Trigonal Hf3SnSe7Te from first principles

Hf3SnSe7Te was modelled from Hf3ZrSe7Te (P3m1; itself made from HfSe2 by substitution) by replacing Zr by Sn.

Method
We optimised the atoms and lattice with plane-wave r2SCAN+rVV10 in VASP, keeping the symmetry. We then ran the hybrid HSE06 (VASP) and LDA (GPAW) on the result. For comparison we relaxed it with rev-vdW-DF2 (VASP).

Computing times, on virtual CPUs of a shared Intel Xeon server
Method | k-points | One run
r2SCAN+rVV10 (VASP) | 10×10×1 | not given
rev-vdW-DF2 (VASP) | 10×10×1 | not given
LDA (GPAW) | 10×10×1 | 3 min on 2 CPUs
r2SCAN (VASP) | 10×10×1 | not given
TM (VASP) | 10×10×1 | not given
HSE06 (VASP) | 10×10×1 | not given
One run is the wall time to compute the 12-atom cell from scratch, at fixed geometry with those k-points, plus any analysis of its bands, orbitals and charges, which differs between methods. HSE06 (VASP) takes its exact exchange from every second k-point along each axis.

HSE06 tends to make a metal's bands too wide and its moments too large, so a GGA is often nearer to measurement. The density of states is a broadened average over interpolated bands, and can be 20% or more from the value at the Fermi level itself.

Structure
The crystal is trigonal, P3m1 (No. 156), with a = 3.794 Å, c = 25.322 Å. Its sites are Se 1c (2/3, 1/3, 0.1969), 1c (2/3, 1/3, 0.4409), 1b (1/3, 2/3, 0.3184), 1c (2/3, 1/3, 0.6847), 1b (1/3, 2/3, 0.5623), 1c (2/3, 1/3, 0.9285), 1b (1/3, 2/3, 0.8061); Sn 1a (0, 0, 0.9912); Te 1b (1/3, 2/3, 0.0661); Hf 1a (0, 0, 0.2579), 1a (0, 0, 0.5016), 1a (0, 0, 0.7454).

Properties
Property | r2SCAN+rVV10 | HSE06 | rev-vdW-DF2 | LDA
Formation energy (eV/atom) | −1.217 | n/a | −1.044 | n/a
Volume per atom (Å³) | 26.31 | n/a | 26.00 | n/a
Density of states within 0.4 eV of E_F (states/eV per atom) | 0.14 | 0.09 | 0.22 | 0.20

It has no band gap in r2SCAN+rVV10. It has none in HSE06 either.